Relaxed structures: YSb

The amount of Sn in YSb was varied, by putting it in place of one Sb atom in cells of 32, 16 and 8 atoms. In each cell the atoms and the lattice relaxed.

Sn substituting for Sb in YSb (Fm-3m), 6.25% Sn, relaxed in PBEsol (VASP):
{"group": "Im-3m", "cell": {"a": 12.238}, "sites": [["Sb", "6b", 0, 0, 0.5], ["Sb", "24h", 0, 0.2502, 0.2502], ["Sn", "2a", 0, 0, 0], ["Y", "8c", 0.25, 0.25, 0.25], ["Y", "12d", 0, 0.25, 0.5], ["Y", "12e", 0, 0, 0.2498]]}

Sn substituting for Sb in YSb (Fm-3m), 12.5% Sn, relaxed in PBEsol (VASP):
{"group": "Fm-3m", "cell": {"a": 12.238}, "sites": [["Sb", "4b", 0, 0, 0.5], ["Sb", "24d", 0, 0.25, 0.25], ["Sn", "4a", 0, 0, 0], ["Y", "8c", 0.25, 0.25, 0.25], ["Y", "24e", 0, 0, 0.2502]]}

Sn substituting for Sb in YSb (Fm-3m), 25% Sn, relaxed in PBEsol (VASP):
{"group": "Pm-3m", "cell": {"a": 6.121}, "sites": [["Sb", "3c", 0, 0.5, 0.5], ["Sn", "1a", 0, 0, 0], ["Y", "1b", 0.5, 0.5, 0.5], ["Y", "3d", 0, 0, 0.5]]}

Sn substituting for Sb in YSb (Fm-3m), 25% Sn, relaxed in PBE (Quantum ESPRESSO):
{"group": "Pm-3m", "cell": {"a": 6.208}, "sites": [["Sb", "3c", 0, 0.5, 0.5], ["Sn", "1a", 0, 0, 0], ["Y", "1b", 0.5, 0.5, 0.5], ["Y", "3d", 0, 0, 0.5]]}

Sn substituting for Sb in YSb (Fm-3m), 25% Sn, relaxed in r2SCAN+rVV10 (VASP):
{"group": "Pm-3m", "cell": {"a": 6.195}, "sites": [["Sb", "3c", 0, 0.5, 0.5], ["Sn", "1a", 0, 0, 0], ["Y", "1b", 0.5, 0.5, 0.5], ["Y", "3d", 0, 0, 0.5]]}
